Relaxed structures: Sc2Ge3S3Te3

In Sc2Ge3S3Te3, every Sc atom was replaced by Ga, As, In or Bi. Each began in the structure of Sc2Ge3S3Te3, and the atoms and the lattice relaxed within its symmetry.

Ga2Ge3S3Te3 (R3m), relaxed in rVV10:
{"group": "R3m", "cell": {"a": 3.96, "c": 60.266}, "sites": [["Ga", "3a", 0, 0, 0.0806], ["Ga", "3a", 0, 0, 0.8101], ["Ge", "3a", 0, 0, 0.2669], ["Ge", "3a", 0, 0, 0.3589], ["Ge", "3a", 0, 0, 0.5428], ["S", "3a", 0, 0, 0.0061], ["S", "3a", 0, 0, 0.7284], ["S", "3a", 0, 0, 0.8961], ["Te", "3a", 0, 0, 0.1693], ["Te", "3a", 0, 0, 0.446], ["Te", "3a", 0, 0, 0.6258]]}

As2Ge3S3Te3 (R3m), relaxed in rVV10:
{"group": "R3m", "cell": {"a": 3.992, "c": 60.979}, "sites": [["As", "3a", 0, 0, 0.1899], ["As", "3a", 0, 0, 0.9205], ["Ge", "3a", 0, 0, 0.4552], ["Ge", "3a", 0, 0, 0.6419], ["Ge", "3a", 0, 0, 0.7322], ["S", "3a", 0, 0, 0.103], ["S", "3a", 0, 0, 0.274], ["S", "3a", 0, 0, 0.9941], ["Te", "3a", 0, 0, 0.3738], ["Te", "3a", 0, 0, 0.5554], ["Te", "3a", 0, 0, 0.829]]}

In2Ge3S3Te3 (R3m), relaxed in rVV10:
{"group": "R3m", "cell": {"a": 4.076, "c": 60.895}, "sites": [["Ge", "3a", 0, 0, 0.2671], ["Ge", "3a", 0, 0, 0.3554], ["Ge", "3a", 0, 0, 0.5457], ["In", "3a", 0, 0, 0.0789], ["In", "3a", 0, 0, 0.8122], ["S", "3a", 0, 0, 0.0039], ["S", "3a", 0, 0, 0.7249], ["S", "3a", 0, 0, 0.8978], ["Te", "3a", 0, 0, 0.174], ["Te", "3a", 0, 0, 0.4462], ["Te", "3a", 0, 0, 0.625]]}

Bi2Ge3S3Te3 (R3m), relaxed in rVV10:
{"group": "R3m", "cell": {"a": 4.128, "c": 62.888}, "sites": [["Bi", "3a", 0, 0, 0.1855], ["Bi", "3a", 0, 0, 0.9235], ["Ge", "3a", 0, 0, 0.4507], ["Ge", "3a", 0, 0, 0.6475], ["Ge", "3a", 0, 0, 0.732], ["S", "3a", 0, 0, 0.1004], ["S", "3a", 0, 0, 0.2802], ["S", "3a", 0, 0, 0.9979], ["Te", "3a", 0, 0, 0.3752], ["Te", "3a", 0, 0, 0.5549], ["Te", "3a", 0, 0, 0.8212]]}

As2Ge3S3Te3 (R3m), held on the lattice of Sc2Ge3S3Te3, relaxed in r2SCAN+rVV10:
{"group": "R3m", "cell": {"a": 3.879, "c": 63.345}, "sites": [["As", "3a", 0, 0, 0.0812], ["As", "3a", 0, 0, 0.8086], ["Ge", "3a", 0, 0, 0.2673], ["Ge", "3a", 0, 0, 0.3624], ["Ge", "3a", 0, 0, 0.5415], ["S", "3a", 0, 0, 0.011], ["S", "3a", 0, 0, 0.7282], ["S", "3a", 0, 0, 0.893], ["Te", "3a", 0, 0, 0.1685], ["Te", "3a", 0, 0, 0.4446], ["Te", "3a", 0, 0, 0.6248]]}

As2Ge3S3Te3 (R3m), held on the lattice of Sc2Ge3S3Te3, relaxed in rVV10:
{"group": "R3m", "cell": {"a": 3.951, "c": 63.468}, "sites": [["As", "3a", 0, 0, 0.1907], ["As", "3a", 0, 0, 0.9199], ["Ge", "3a", 0, 0, 0.4557], ["Ge", "3a", 0, 0, 0.6412], ["Ge", "3a", 0, 0, 0.7318], ["S", "3a", 0, 0, 0.1038], ["S", "3a", 0, 0, 0.273], ["S", "3a", 0, 0, 0.993], ["Te", "3a", 0, 0, 0.374], ["Te", "3a", 0, 0, 0.5555], ["Te", "3a", 0, 0, 0.8305]]}
